Computed properties of AlInGaSb3 (Pmn21)

This crystal was derived from In2GaP3 (I-4m2; itself made from InP by substitution) by replacing P by Sb, then making a 2 + 2 superlattice of In and Al (100) planes ({110} on the underlying cubic axes).

Method
The geometry is from PBE (VASP, 450 eV cutoff) under symmetry constraints. Values from the machine-learned potential MACE-MPA-0 follow a separate relaxation.

Computing times, on virtual CPUs of a shared server
Method | k-points | One run
PBE (VASP) | 5×3×1 | 8.6 min on 2 CPUs
MACE-MPA-0 | n/a | under 1 s on 1 CPU
One run is the wall time to compute the 24-atom cell from scratch, at fixed geometry with those k-points, plus any analysis of its bands, orbitals and charges, which differs between methods.

Structure
Orthorhombic, Pmn21 (No. 31), with a = 4.500 Å, b = 9.016 Å, c = 19.053 Å
Sb 2a (0, 0.383, 0.2467), 2a (0, 0.867, 0.2536), 2a (0, 0.387, 0.5791), 2a (0, 0.862, 0.5806), 2a (0, 0.377, 0.9141), 2a (0, 0.874, 0.9272)
Ga 2a (0, 0.617, 0.9998), 2a (0, 0.134, 0.0000)
Al 2a (0, 0.622, 0.3332), 2a (0, 0.623, 0.6661)
In 2a (0, 0.129, 0.3365), 2a (0, 0.127, 0.6631)

Al has 4 Sb at 2.68 to 2.73 Å; In has 4 Sb at 2.83 to 2.86 Å; Ga has 4 Sb at 2.70 to 2.73 Å.

Properties
Property | Method and value
Formation energy (eV/atom) | PBE gives −0.133, MACE-MPA-0 gives −0.143
Volume per atom (Å³) | PBE gives 32.21, MACE-MPA-0 gives 31.76
Bulk modulus (GPa) | MACE-MPA-0 gives 46

It has no band gap in PBE.

Stability
At 0 K, MACE-MPA-0 finds no imaginary vibration in a supercell of 48 atoms.